Crystal record: Ni3PO7 (R3m)

The starting structure is that of Fe3PO7 (R3m), with Fe replaced by Ni.

Method
VASP relaxed the atoms and the lattice in PBE+U, with PBE PAW potentials (O, P, Ni_pv), a 520 eV cutoff, Gaussian smearing of 0.05 eV, U = 6.2 eV on Ni d and 4×4×4 k-points along the computed cell's own vectors. r2SCAN was run once at that geometry, with no U, from the same starting spins. The spins are collinear and spin–orbit coupling is left out, so no moment has an orbital part. An atom's moment is the part within a sphere round it, so the atoms' moments needn't add up to the cell's. In a test, such moments on V to Ni lay typically 0.2 to 0.4 μB from measured ordered moments. In a test, a search of spin orders like the one below ended with antiparallel spins for three in four known antiferromagnets, and with parallel ones for seven in eight ferromagnets.

Computing times, on virtual CPUs of a shared Intel Xeon server
Method | k-points | Work | Runs | Total CPU time
PBE+U (VASP) | 4×4×4 | 1 cell of 22 atoms, relaxed | 27 | 24 h
r2SCAN (VASP) | 4×4×4 | 1 cell of 22 atoms, fixed geometry | 1 | 36 min
A total includes any relaxation, mostly from another method's geometry, and further runs for band edges, spin states, other properties or references, whose cells and meshes can differ.

A machine-learned potential finds that the relaxed structure, once disturbed, distorts and gains about 98 meV per atom or more. The PBE+U formation energy is against the pure elements, each relaxed by the same method but with no U on Ni. It includes the fitted corrections of Wang et al. (2021) that the Materials Project uses: −0.687 eV for each O and −2.541 eV for each Ni. In a test on known compounds, such values lay typically 0.05 eV per atom from measured enthalpies, and over 0.18 in one case of ten. It doesn't show whether the crystal is stable against other compounds.

Structure
The crystal is trigonal (R3m). Its 22-atom cell in fractional coordinates:
a, b, c = 6.499, 6.499, 6.499 Å; α, β, γ = 102.61°, 77.39°, 102.61°
O 0.7423 0.5732 0.4268
O 0.4268 0.2577 0.4268
O 0.4268 0.5732 0.7423
O 0.4779 0.8832 0.1168
O 0.3845 0.6155 0.3845
O 0.1168 0.5221 0.1168
O 0.1168 0.8832 0.4779
O 0.2423 0.0732 0.9268
O 0.9268 0.7577 0.9268
O 0.9268 0.0732 0.2423
O 0.9779 0.3832 0.6168
O 0.8845 0.1155 0.8845
O 0.6168 0.0221 0.6168
O 0.6168 0.3832 0.9779
P 0.5033 0.4967 0.5033
P 0.0033 0.9967 0.0033
Ni 0.4206 0.9553 0.4206
Ni 0.0447 0.5794 0.4206
Ni 0.4206 0.5794 0.0447
Ni 0.9206 0.4553 0.9206
Ni 0.5447 0.0794 0.9206
Ni 0.9206 0.0794 0.5447

Spin moments in μB, in the same order of atoms:
PBE+U: −0.04 −0.04 −0.04 0.42 0.06 0.42 0.42 0.04 0.04 0.04 −0.42 −0.06 −0.42 −0.42 0.02 −0.02 1.92 1.92 1.92 −1.92 −1.92 −1.92
r2SCAN: 0.06 0.06 0.06 0.42 0.15 0.42 0.42 −0.06 −0.06 −0.06 −0.42 −0.15 −0.42 −0.42 0.02 −0.02 1.81 1.81 1.81 −1.81 −1.81 −1.81

Results
Property | Method and value
Net spin moment of the 22-atom cell | PBE+U gives 0.00 μB, r2SCAN gives 0.00 μB
Formation energy | PBE+U gives −1.399 eV/atom
Volume | PBE+U gives 11.69 Å³ per atom

In PBE+U the state given has antiparallel spins that cancel, and a gap at the computed k-points. Its spins started with sizes of 1 μB on Ni. The cell was doubled to hold this order. The crystal was first relaxed from a start with parallel spins, and two other patterns of signs were then tried at that geometry. The lower lay 51 meV per atom of Ni below the first state, so it was relaxed in its turn and is the one given. The first had parallel spins, with a net moment of 17.96 μB for this cell. An order that wasn't tried may lie lower. The relaxation kept the symmetry of the atoms and their starting spins. Any distortions of under 0.02 Å were then averaged out.